Relaxed structures: WS2

Biaxial strain was applied to a sheet of WS2 in its plane. Positive strain is tensile. Only the atoms relaxed in the strained cells.

A sheet of WS2, +4% biaxial strain in its plane, relaxed in PBEsol (GPAW):
3
Lattice="3.2714 0 0 -1.6357 2.8331 0 0 0 16.15" pbc="T T F"
S 1.636 0.944 6.55
W 0 0 8.075
S 1.636 0.944 9.6
